Trigonal NdNi3Sn9 from first principles

The starting structure is that of GdNi3Al9 (R32), with Gd replaced by Nd, and Al replaced by Sn.

VASP relaxed the atoms and the lattice in PBE, with PBE PAW potentials (Ni_pv, Sn_d, Nd_3), a 520 eV cutoff, Gaussian smearing of 0.1 eV and 4×4×4 k-points along the computed cell's own vectors. The spins are collinear and spin–orbit coupling is left out, so no moment has an orbital part. An atom's moment is the part within a sphere round it, so the atoms' moments needn't add up to the cell's.

Computing times, on virtual CPUs of a shared server
Method | k-points | Work | Runs | Total CPU time
PBE (VASP) | 4×4×4 | 1 cell of 26 atoms, relaxed | 6 | 12 h
A total includes any relaxation, mostly from another method's geometry, and further runs for band edges, spin states, other properties or references, whose cells and meshes can differ.

The 4f electrons of Nd are frozen in the core, as in Nd³⁺, so no computed moment includes theirs. By Hund's rules the free ion has 3.27 μB, from spin and orbit together, and a crystal's field can lower that. The PBE formation energy is against the pure elements, each relaxed by the same method, and has no fitted corrections. In a test on known compounds, such values lay typically 0.05 eV per atom from measured enthalpies, and over 0.18 in one case of ten. It doesn't show whether the crystal is stable against other compounds.

The crystal is trigonal, R32 (No. 155, hexagonal axes), with a = 7.860 Å, c = 34.404 Å. These and the sites are of the conventional cell, and the computed one has 26 atoms.

Element | Site | Position | Spin moment in PBE, without the 4f electrons of Nd (μB)
Ni | 18f | 0.0016, 0.6619, 0.0953 | 0.00
Sn | 6c | 0, 0, 0.0497 | 0.00
Sn | 9e | 0, 0.7783, 1/2 | 0.00
Sn | 9d | 0, 0.6576, 0 | 0.00
Sn | 18f | 0.3289, 0.0061, 0.1040 | 0.00
Sn | 6c | 0, 0, 0.3890 | 0.00
Sn | 6c | 0, 0, 0.2808 | 0.00
Nd | 6c | 0, 0, 0.1674 | 0.00

Property | Method and value
Net spin moment of the 26-atom cell, without the 4f electrons of Nd | PBE gives 0.00 μB
Formation energy | PBE gives −0.135 eV/atom
Volume | PBE gives 23.60 Å³ per atom

In PBE the state given has no atom with a moment of 0.1 μB or more, and no gap or one of under 0.1 eV. Its spins started with sizes of 1.5 μB on Ni. The crystal was first relaxed from a start with parallel spins, and two other patterns of signs were then tried at that geometry. Both ended with much the same moments as the first. An order that wasn't tried may lie lower. The relaxation kept the symmetry of the atoms and their starting spins. Any distortions of under 0.02 Å were then averaged out.